Rb2Ag2TiSe4 (C222)

The starting structure is a calculated one, made by putting other elements into a structure from the Materials Project or the Crystallography Open Database and relaxing it with the learned potential PET-OMat.

Structure relaxed by r2SCAN in a DFT program. Also run on that structure: the hybrid HSE06. Relaxed separately: PBEsol and the machine-learned potential PET-MAD-S 1.6+D3(BJ).

Computing times, on virtual CPUs of a shared AMD EPYC server
Method | k-points | One run
r2SCAN | 4×4×4 | 74 s on 1 CPU
PBEsol | 4×4×4 | 41 s on 1 CPU
r2SCAN+D3(BJ)-ATM | 4×4×4 | 59 s on 1 CPU
HSE06 | 3×3×2 | 98 s on 1 CPU
HISS | 3×3×2 | 1.8 min on 1 CPU
PET-MAD-S 1.6+D3(BJ) | n/a | under 1 s on 1 CPU
PBEsol+DMFT (w2dynamics) | 6×6×6 | not given
One run is the wall time to compute the 9-atom cell from scratch, at fixed geometry with those k-points, plus any analysis of its bands, orbitals and charges, which differs between methods. DMFT's k-points and times are for primitive cells, which can have fewer atoms, and one run covers its bands and all the iterations of its loop.

The crystal is orthorhombic (C222). Its primitive cell in extended XYZ format, in Å:
9
Lattice="3.0999 -6.8988 0 3.0999 6.8988 0 0 0 6.1592" pbc="T T T"
Ti 3.1 0 0
Se 4.469 -1.476 4.803
Se 1.731 1.476 4.803
Se 4.469 1.476 1.356
Se 1.731 -1.476 1.356
Rb 1.55 3.449 1.635
Rb 1.55 -3.449 4.524
Ag 0 0 0
Ag 3.1 0 3.08

At 0 K, r2SCAN finds no imaginary vibration at the zone centre.

Property | r2SCAN | HSE06 | PBEsol | PET-MAD-S 1.6+D3(BJ)
Band gap (eV) | 1.62 | 2.16 | 1.34 | n/a
Formation energy (eV/atom) | −1.091 | n/a | −0.918 | −1.080
Volume per atom (Å³) | 29.27 | n/a | 27.79 | 28.06
Mean static permittivity | 9.5 | n/a | 10.1 | n/a
Bulk modulus (GPa) | n/a | n/a | 26 | 27
Harmonic-mean electron mass (m_e) | 0.943 | n/a | 0.794 | n/a
Harmonic-mean hole mass (m_e) | 0.73 | n/a | 0.69 | n/a
Long-wavelength refractive index | 2.22 | n/a | 2.39 | n/a

In r2SCAN the gap is indirect; the valence edge is mainly Se p and Ag d; the conduction edge is mainly Ti d. Dynamical mean-field theory (PBEsol+DMFT in w2dynamics; U = 3.7 eV and J = 0.57 eV on Ti d; a static U of 3 eV on Se p) describes the paramagnet at 600 K. Such results depend on U and J, and a gap is typically 0.6 eV off. The paramagnet is an insulator, whose states are 3% Ti d just below the gap and 73% just above. It has a gap of about 1.4 eV and no large unscreened d moment.